Relaxed structures: Si4Ge3Sn

In Si4Ge3Sn, every Si atom was replaced by Zr, Hf or Ta. Each began in the structure of Si4Ge3Sn, and the atoms and the lattice relaxed within its symmetry.

Si4Ge3Sn (Pm), relaxed in optB88-vdW (VASP):
{"group": "Pm", "cell": {"a": 6.639, "b": 4.015, "c": 6.989, "beta": 90.03}, "sites": [["Ge", "1a", 0.9337, 0, 0.1557], ["Ge", "1b", 0.0434, 0.5, 0.3356], ["Ge", "1b", 0.9361, 0.5, 0.6781], ["Si", "1a", 0.0736, 0, 0.833], ["Si", "1a", 0.4374, 0, 0.8322], ["Si", "1a", 0.5691, 0, 0.1439], ["Si", "1b", 0.5655, 0.5, 0.6868], ["Sn", "1b", 0.4411, 0.5, 0.3347]]}

Si4Ge3Sn (Pm), relaxed in r2SCAN-L (VASP):
{"group": "Pm", "cell": {"a": 6.591, "b": 3.99, "c": 6.938, "beta": 90.0}, "sites": [["Ge", "1a", 0.9324, 0, 0.8443], ["Ge", "1b", 0.0431, 0.5, 0.6649], ["Ge", "1b", 0.9371, 0.5, 0.3209], ["Si", "1a", 0.074, 0, 0.1664], ["Si", "1a", 0.4375, 0, 0.1682], ["Si", "1a", 0.5683, 0, 0.8566], ["Si", "1b", 0.566, 0.5, 0.3131], ["Sn", "1b", 0.4416, 0.5, 0.6656]]}

Si4Ge3Sn (Pm), relaxed in HISS+SOC (our DFT code):
{"group": "Pm", "cell": {"a": 6.551, "b": 3.964, "c": 6.89, "beta": 90.03}, "sites": [["Ge", "1a", 0.9341, 0, 0.157], ["Ge", "1b", 0.0438, 0.5, 0.335], ["Ge", "1b", 0.9365, 0.5, 0.6767], ["Si", "1a", 0.0722, 0, 0.833], ["Si", "1a", 0.4377, 0, 0.8323], ["Si", "1a", 0.5693, 0, 0.1457], ["Si", "1b", 0.5661, 0.5, 0.6857], ["Sn", "1b", 0.4403, 0.5, 0.3345]]}

Ta4Ge3Sn (Pm), unstable to distortion according to a learned potential, relaxed in PBEsol (our DFT code):
{"group": "Pm", "cell": {"a": 6.864, "b": 2.853, "c": 7.797, "beta": 102.22}, "sites": [["Ge", "1a", 0.3514, 0, 0.7863], ["Ge", "1b", 0.3395, 0.5, 0.0815], ["Ge", "1b", 0.8225, 0.5, 0.1495], ["Sn", "1b", 0.2667, 0.5, 0.4376], ["Ta", "1a", 0.0026, 0, 0.9311], ["Ta", "1a", 0.5995, 0, 0.3377], ["Ta", "1a", 0.9606, 0, 0.5666], ["Ta", "1b", 0.6571, 0.5, 0.7096]]}

Ta4Ge3Sn (Pm), unstable to distortion according to a learned potential, relaxed in optB88-vdW (VASP):
{"group": "Pm", "cell": {"a": 6.902, "b": 2.891, "c": 7.967, "beta": 101.93}, "sites": [["Ge", "1a", 0.3548, 0, 0.7897], ["Ge", "1b", 0.3357, 0.5, 0.0849], ["Ge", "1b", 0.8197, 0.5, 0.1436], ["Sn", "1b", 0.269, 0.5, 0.4412], ["Ta", "1a", 0.0016, 0, 0.9285], ["Ta", "1a", 0.6021, 0, 0.3361], ["Ta", "1a", 0.9583, 0, 0.5684], ["Ta", "1b", 0.6589, 0.5, 0.7077]]}

Ta4Ge3Sn (Pm), unstable to distortion according to a learned potential, relaxed in r2SCAN-L (VASP):
{"group": "Pm", "cell": {"a": 6.9, "b": 2.887, "c": 7.909, "beta": 101.71}, "sites": [["Ge", "1a", 0.3543, 0, 0.7888], ["Ge", "1b", 0.3339, 0.5, 0.0843], ["Ge", "1b", 0.8196, 0.5, 0.144], ["Sn", "1b", 0.2716, 0.5, 0.4443], ["Ta", "1a", 0.0019, 0, 0.9293], ["Ta", "1a", 0.6008, 0, 0.3349], ["Ta", "1a", 0.9589, 0, 0.5664], ["Ta", "1b", 0.659, 0.5, 0.708]]}

Ta4Ge3Sn (Pm), unstable to distortion according to a learned potential, relaxed in r2SCAN+SOC (our DFT code):
{"group": "Pm", "cell": {"a": 6.884, "b": 2.876, "c": 7.855, "beta": 101.71}, "sites": [["Ge", "1a", 0.3526, 0, 0.7879], ["Ge", "1b", 0.334, 0.5, 0.0822], ["Ge", "1b", 0.8233, 0.5, 0.149], ["Sn", "1b", 0.272, 0.5, 0.4445], ["Ta", "1a", 0.0017, 0, 0.9301], ["Ta", "1a", 0.5987, 0, 0.3338], ["Ta", "1a", 0.9584, 0, 0.5641], ["Ta", "1b", 0.6592, 0.5, 0.7084]]}

Ta4Ge3Sn (Pm), unstable to distortion according to a learned potential, relaxed in HSE06 (our DFT code):
{"group": "Pm", "cell": {"a": 6.887, "b": 2.868, "c": 7.851, "beta": 101.88}, "sites": [["Ge", "1a", 0.3521, 0, 0.7873], ["Ge", "1b", 0.3365, 0.5, 0.0825], ["Ge", "1b", 0.8211, 0.5, 0.1464], ["Sn", "1b", 0.2704, 0.5, 0.4427], ["Ta", "1a", 0.0027, 0, 0.93], ["Ta", "1a", 0.6007, 0, 0.3355], ["Ta", "1a", 0.9598, 0, 0.5655], ["Ta", "1b", 0.6568, 0.5, 0.71]]}

Ta4Ge3Sn (Pm), unstable to distortion according to a learned potential, relaxed in HISS+SOC (our DFT code):
{"group": "Pm", "cell": {"a": 6.849, "b": 2.864, "c": 7.841, "beta": 101.61}, "sites": [["Ge", "1a", 0.3525, 0, 0.7886], ["Ge", "1b", 0.3334, 0.5, 0.0839], ["Ge", "1b", 0.8208, 0.5, 0.1455], ["Sn", "1b", 0.2732, 0.5, 0.4461], ["Ta", "1a", 0.0033, 0, 0.9299], ["Ta", "1a", 0.5999, 0, 0.333], ["Ta", "1a", 0.9594, 0, 0.5642], ["Ta", "1b", 0.6575, 0.5, 0.7088]]}
